Crystal record: LaPdSi (I41md)

The starting structure is a calculated one from the Alexandria database (agm002187967).

How was it computed?
We optimised the atoms and lattice with plane-wave r2SCAN in our DFT code, keeping the symmetry. For comparison we relaxed it with the hybrid HSE06 (our DFT code), PBEsol (our DFT code) and the machine-learned potential PET-OMat-S.

Computing times, on virtual CPUs of a shared AMD EPYC server
Method | k-points | One run
r2SCAN (our DFT code) | 9×9×9 | 74 s on 1 CPU
r2SCAN (VASP) | 9×9×9 | not given
PBEsol (our DFT code) | 9×9×9 | 42 s on 1 CPU
r2SCAN+SOC (our DFT code) | 9×9×9 | 1.9 min on 2 CPUs
OFR2 (VASP) | 9×9×9 | not given
HSE06 (our DFT code) | 7×7×7 | 2.3 min on 6 CPUs
PET-OMat-S | n/a | under 1 s on 1 CPU
PBEsol+DMFT (w2dynamics) | 8×8×8 | not given
One run is the wall time to compute the 6-atom cell from scratch, at fixed geometry with those k-points, plus any analysis of its bands, orbitals and charges, which differs between methods. DMFT's k-points and times are for primitive cells, which can have fewer atoms, and one run covers its bands and all the iterations of its loop.

HSE06 tends to make a metal's bands too wide and its moments too large, so a GGA is often nearer to measurement. The density of states is a broadened average over interpolated bands, and can be 20% or more from the value at the Fermi level itself.

Where are the atoms?
data_LaPdSi
_symmetry_space_group_name_H-M 'I41md'
_symmetry_Int_Tables_number 109
_cell_length_a 4.282
_cell_length_b 4.282
_cell_length_c 14.672
_cell_angle_alpha 90
_cell_angle_beta 90
_cell_angle_gamma 90
loop_
_atom_site_label
_atom_site_fract_x
_atom_site_fract_y
_atom_site_fract_z
Si1 0 0 0.4187
Pd1 0 0 0.5866
La1 0 0 0.9998

What does the calculation predict?
Property | r2SCAN | HSE06 | PBEsol | PET-OMat-S
Formation energy (eV/atom) | −0.995 | −1.063 | −0.945 | −0.934
Volume per atom (Å³) | 22.42 | 22.29 | 21.68 | 22.55
Bulk modulus (GPa) | n/a | 99 | 103 | 85
Density of states at E_F (states/eV per atom) | 0.57 | 0.45 | 0.62 | n/a
Shear modulus (GPa) | n/a | 31 | 32 | 20
Debye temperature from elasticity (K) | n/a | 253 | 258 | 204
Highest phonon at Γ (cm⁻¹) | 306 | 307 | 324 | 294

It has no band gap in r2SCAN. It has none in HSE06 either. Dynamical mean-field theory (PBEsol+DMFT in w2dynamics; U = 5.1 eV and J = 0.7 eV on Pd d; no 4f states) describes the paramagnet at 600 K. Such results depend on U and J. The paramagnet is a Fermi liquid. It has a mass enhancement of 1.0 and no large unscreened d moment.

What is known of its stability?
At 0 K, r2SCAN finds no imaginary vibration at the zone centre.